Relaxed structures: NaCu3Ru2S6

In NaCu3Ru2S6, every Na atom was replaced by Li or Ag. Each began in the structure of NaCu3Ru2S6, and the atoms and the lattice relaxed within its symmetry.

NaCu3Ru2S6 (C2/m), unstable to distortion according to a learned potential, relaxed in WC (SIESTA):
{"group": "C2/m", "cell": {"a": 6.171, "b": 10.951, "c": 7.36, "beta": 112.82}, "sites": [["Cu", "2d", 0, 0.5, 0.5], ["Cu", "4h", 0, 0.2454, 0.5], ["Na", "2a", 0, 0, 0], ["Ru", "4g", 0, 0.3361, 0], ["S", "4i", 0.0183, 0.5, 0.799], ["S", "8j", 0.1051, 0.2008, 0.8052]]}

NaCu3Ru2S6 (C2/m), unstable to distortion according to a learned potential, relaxed in rev-vdW-DF2 (CP2K):
{"group": "C2/m", "cell": {"a": 6.282, "b": 10.947, "c": 7.351, "beta": 110.07}, "sites": [["Cu", "2d", 0, 0.5, 0.5], ["Cu", "4h", 0, 0.2332, 0.5], ["Na", "2a", 0, 0, 0], ["Ru", "4g", 0, 0.3341, 0], ["S", "4i", 0.0348, 0.5, 0.8044], ["S", "8j", 0.1173, 0.1973, 0.8072]]}

LiCu3Ru2S6 (C2/m), unstable to distortion according to a learned potential, relaxed in rev-vdW-DF2 (CP2K):
{"group": "C2/m", "cell": {"a": 6.086, "b": 10.705, "c": 7.329, "beta": 108.91}, "sites": [["Cu", "2d", 0, 0.5, 0.5], ["Cu", "4h", 0, 0.2247, 0.5], ["Li", "2a", 0, 0, 0], ["Ru", "4g", 0, 0.335, 0], ["S", "4i", 0.0572, 0.5, 0.807], ["S", "8j", 0.1085, 0.1878, 0.8071]]}

AgCu3Ru2S6 (C2/m), unstable to distortion according to a learned potential, relaxed in rev-vdW-DF2 (CP2K):
{"group": "C2/m", "cell": {"a": 6.188, "b": 10.925, "c": 7.307, "beta": 109.54}, "sites": [["Ag", "2a", 0, 0, 0], ["Cu", "2d", 0, 0.5, 0.5], ["Cu", "4h", 0, 0.2244, 0.5], ["Ru", "4g", 0, 0.3348, 0], ["S", "4i", 0.0596, 0.5, 0.8104], ["S", "8j", 0.1097, 0.1913, 0.8089]]}
